Relaxed structures: AlAs

A uniaxial stress strained AlAs along [001]. Positive strain is tensile. The atoms and the rest of the lattice relaxed, so that the only stress is the imposed one.

AlAs (F-43m), +1.5% uniaxial strain along [001], relaxed in PBEsol (Quantum ESPRESSO):
{"group": "I-4m2", "cell": {"a": 3.996, "c": 5.765}, "sites": [["Al", "2a", 0, 0, 0], ["As", "2c", 0, 0.5, 0.25]]}

AlAs (F-43m), +1.5% uniaxial strain along [001], relaxed in LAK (VASP):
{"group": "I-4m2", "cell": {"a": 4.035, "c": 5.818}, "sites": [["Al", "2a", 0, 0, 0], ["As", "2c", 0, 0.5, 0.25]]}

AlAs (F-43m), +1.5% uniaxial strain along [001], relaxed in LDA (CP2K):
{"group": "I-4m2", "cell": {"a": 3.963, "c": 5.716}, "sites": [["Al", "2a", 0, 0, 0], ["As", "2c", 0, 0.5, 0.25]]}

AlAs (F-43m), +3% uniaxial strain along [001], relaxed in PBEsol (Quantum ESPRESSO):
{"group": "I-4m2", "cell": {"a": 3.978, "c": 5.85}, "sites": [["Al", "2a", 0, 0, 0], ["As", "2c", 0, 0.5, 0.25]]}

AlAs (F-43m), +3% uniaxial strain along [001], relaxed in LAK (VASP):
{"group": "I-4m2", "cell": {"a": 4.018, "c": 5.904}, "sites": [["Al", "2a", 0, 0, 0], ["As", "2c", 0, 0.5, 0.25]]}

AlAs (F-43m), +3% uniaxial strain along [001], relaxed in LDA (CP2K):
{"group": "I-4m2", "cell": {"a": 3.945, "c": 5.8}, "sites": [["Al", "2a", 0, 0, 0], ["As", "2c", 0, 0.5, 0.25]]}

AlAs (F-43m), +4.5% uniaxial strain along [001], relaxed in PBEsol (Quantum ESPRESSO):
{"group": "I-4m2", "cell": {"a": 3.96, "c": 5.935}, "sites": [["Al", "2a", 0, 0, 0], ["As", "2c", 0, 0.5, 0.25]]}

AlAs (F-43m), +4.5% uniaxial strain along [001], relaxed in LAK (VASP):
{"group": "I-4m2", "cell": {"a": 4.002, "c": 5.99}, "sites": [["Al", "2a", 0, 0, 0], ["As", "2c", 0, 0.5, 0.25]]}

AlAs (F-43m), +4.5% uniaxial strain along [001], relaxed in LDA (CP2K):
{"group": "I-4m2", "cell": {"a": 3.928, "c": 5.885}, "sites": [["Al", "2a", 0, 0, 0], ["As", "2c", 0, 0.5, 0.25]]}

AlAs (F-43m), +4.5% uniaxial strain along [001], other dimensions held, relaxed in PBEsol (Quantum ESPRESSO):
{"group": "I-4m2", "cell": {"a": 4.016, "c": 5.935}, "sites": [["Al", "2a", 0, 0, 0], ["As", "2c", 0, 0.5, 0.25]]}

AlAs (F-43m), +4.5% uniaxial strain along [001], other dimensions held, relaxed in LAK (VASP):
{"group": "I-4m2", "cell": {"a": 4.053, "c": 5.99}, "sites": [["Al", "2a", 0, 0, 0], ["As", "2c", 0, 0.5, 0.25]]}

AlAs (F-43m), +4.5% uniaxial strain along [001], other dimensions held, relaxed in LDA (CP2K):
{"group": "I-4m2", "cell": {"a": 3.982, "c": 5.885}, "sites": [["Al", "2a", 0, 0, 0], ["As", "2c", 0, 0.5, 0.25]]}
